Orthorhombic Sr2Tl2Se5 from first principles

This crystal was derived from Sr2In2O5 (Ima2) by replacing O by Se, then replacing In by Tl.

How was it computed?
Structure relaxed by r2SCAN in the program VASP. Relaxed separately: PBEsol (GPAW) and the machine-learned potential PET-OMAD-S.

Computing times, on virtual CPUs of a shared Intel Xeon server
Method | k-points | One run
r2SCAN (VASP) | 3×3×3 | not given
r2SCAN (GPAW) | 3×3×3 | 9.5 min on 8 CPUs
PBEsol (GPAW) | 3×3×3 | 5 min on 8 CPUs
mBEEF (VASP) | 3×3×3 | not given
HSE06 (VASP) | 2×2×2 | not given
PET-OMAD-S | n/a | under 1 s on 1 CPU
One run is the wall time to compute the 18-atom cell from scratch, at fixed geometry with those k-points, plus any analysis of its bands, orbitals and charges, which differs between methods.

A machine-learned potential finds that this structure, once disturbed, distorts and gains at least 21 meV per atom.

Where are the atoms?
data_Sr2Tl2Se5
_symmetry_space_group_name_H-M 'Ima2'
_symmetry_Int_Tables_number 46
_cell_length_a 19.056
_cell_length_b 7.893
_cell_length_c 7.48
_cell_angle_alpha 90
_cell_angle_beta 90
_cell_angle_gamma 90
loop_
_atom_site_label
_atom_site_fract_x
_atom_site_fract_y
_atom_site_fract_z
Se1 0.25 0.0963 0.0932
Se2 0.0268 0.237 0.2501
Se3 0.1424 0.5962 0.0813
Sr1 0.1011 0.5359 0.4832
Tl1 0 0 0.5026
Tl2 0.25 0.0834 0.462

Sr has 7 Se at 3.10 to 3.53 Å.

What does the calculation predict?
Method | Formation energy (eV/atom) | Volume per atom (Å³)
r2SCAN | −1.093 | 31.25
PBEsol | −0.915 | 30.25
PET-OMAD-S | −0.908 | 30.31

It has no band gap in r2SCAN.

What is known of its stability?
At 0 K, PET-OMAD-S finds a vibration that is very soft or unstable.